Magnetic moments of LiEuGa (P63mc)

The starting structure is that of LiPrSn (P63mc), with Pr replaced by Eu, and Sn replaced by Ga.

VASP relaxed the atoms and the lattice in PBE+U, with PBE PAW potentials (Li_sv, Ga_d, Eu), a 520 eV cutoff, Gaussian smearing of 0.1 eV, U = 6 eV on Eu f and 3×3×4 k-points along the computed cell's own vectors. The spins are collinear and spin–orbit coupling is left out, so no moment has an orbital part. An atom's moment is the part within a sphere round it, so the atoms' moments needn't add up to the cell's. In a test, a search of spin orders like the one below ended with antiparallel spins for three in four known antiferromagnets, and with parallel ones for seven in eight ferromagnets.

Computing times, on virtual CPUs of a shared server
Method | k-points | Work | Runs | Total CPU time
PBE+U (VASP) | 3×3×4 | 1 cell of 24 atoms, relaxed | 9 | 49 h
A total includes any relaxation, mostly from another method's geometry, and further runs for band edges, spin states, other properties or references, whose cells and meshes can differ.

A machine-learned potential finds that the relaxed structure, once disturbed, distorts and gains about 19 meV per atom or more. The PBE+U formation energy is against the pure elements, each relaxed by the same method, and has no fitted corrections. In a test on known compounds, such values lay typically 0.05 eV per atom from measured enthalpies, and over 0.18 in one case of ten. It doesn't show whether the crystal is stable against other compounds.

The crystal is hexagonal, P63mc (No. 186), with a = 9.652 Å, c = 7.481 Å. These and the sites are of the conventional cell, and the computed one has 24 atoms.

Element | Site | Position | Spin moment in PBE+U (μB)
Li | 6c | 0.1685, 0.3370, 0.2134 | 0.00
Li | 2b | 2/3, 1/3, 0.3189 | 0.00
Ga | 6c | 0.3402, 0.1701, 0.2954 | 0.02
Ga | 2b | 1/3, 2/3, 0.1645 | 0.06
Eu | 6c | 0.0428, 0.5214, 0.4978 | 6.78
Eu | 2a | 0, 0, 0.0257 | −6.78

Property | Method and value
Net spin moment of the 24-atom cell | PBE+U gives 30.02 μB
Formation energy | PBE+U gives −0.246 eV/atom
Volume | PBE+U gives 25.15 Å³ per atom

In PBE+U the state given has antiparallel spins that don't cancel, and no gap or one of under 0.1 eV. Its spins started with sizes of 7 μB on Eu. The crystal was first relaxed from a start with parallel spins, and two other patterns of signs were then tried at that geometry. The lower lay 4 meV per atom of Eu below the first state, so it was relaxed in its turn and is the one given. The first had parallel spins, with a net moment of 59.63 μB for this cell. So small a difference leaves the true order open. The relaxation kept the symmetry of the atoms and their starting spins. Any distortions of under 0.02 Å were then averaged out.